Relaxed structures: TlBiS2

One point defect at a time was put into TlBiS2: S vacancy; Bi-on-Tl antisite; S-on-Bi antisite. The perfect cell has 28 atoms. Its lattice was held, and the atoms relaxed.

A neutral S vacancy in TlBiS2 (R-3m), 28-atom cell, relaxed in PBE (VASP):
{"group": "R3", "cell": {"a": 10.997, "c": 22.321}, "sites": [["Bi", "3a", 0, 0, 0.9991], ["Bi", "9b", 0.0514, 0.8133, 0.6662], ["Bi", "9b", 0.1543, 0.4408, 0.0001], ["S", "3a", 0, 0, 0.7367], ["S", "9b", 0.0434, 0.8066, 0.4052], ["S", "9b", 0.0518, 0.8067, 0.9297], ["S", "9b", 0.1399, 0.4303, 0.7347], ["S", "9b", 0.142, 0.4257, 0.2641], ["Tl", "3a", 0, 0, 0.5034], ["Tl", "9b", 0.0455, 0.809, 0.164], ["Tl", "9b", 0.1421, 0.4282, 0.5019]]}

A neutral Bi-on-Tl antisite in TlBiS2 (R-3m), 28-atom cell, spin-polarized, relaxed in PBE (VASP):
{"group": "R-3", "cell": {"a": 10.997, "c": 22.321}, "sites": [["Bi", "3a", 0, 0, 0], ["Bi", "3b", 0, 0, 0.5], ["Bi", "18f", 0.05, 0.8129, 0.1652], ["S", "6c", 0, 0, 0.2348], ["S", "18f", 0.0361, 0.8193, 0.9096], ["S", "18f", 0.0525, 0.8111, 0.4305], ["Tl", "18f", 0.048, 0.8119, 0.6669]]}

A neutral S-on-Bi antisite in TlBiS2 (R-3m), 28-atom cell, relaxed in PBE (VASP):
{"group": "R3", "cell": {"a": 10.997, "c": 22.321}, "sites": [["Bi", "9b", 0.0328, 0.8012, 0.6644], ["Bi", "9b", 0.1544, 0.4234, 0.9976], ["S", "3a", 0, 0, 0.023], ["S", "3a", 0, 0, 0.2663], ["S", "3a", 0, 0, 0.7381], ["S", "9b", 0.0471, 0.7949, 0.9244], ["S", "9b", 0.0507, 0.8134, 0.4028], ["S", "9b", 0.1426, 0.4315, 0.2646], ["S", "9b", 0.1813, 0.4721, 0.7283], ["Tl", "3a", 0, 0, 0.498], ["Tl", "9b", 0.0591, 0.8101, 0.1703], ["Tl", "9b", 0.1465, 0.4354, 0.506]]}
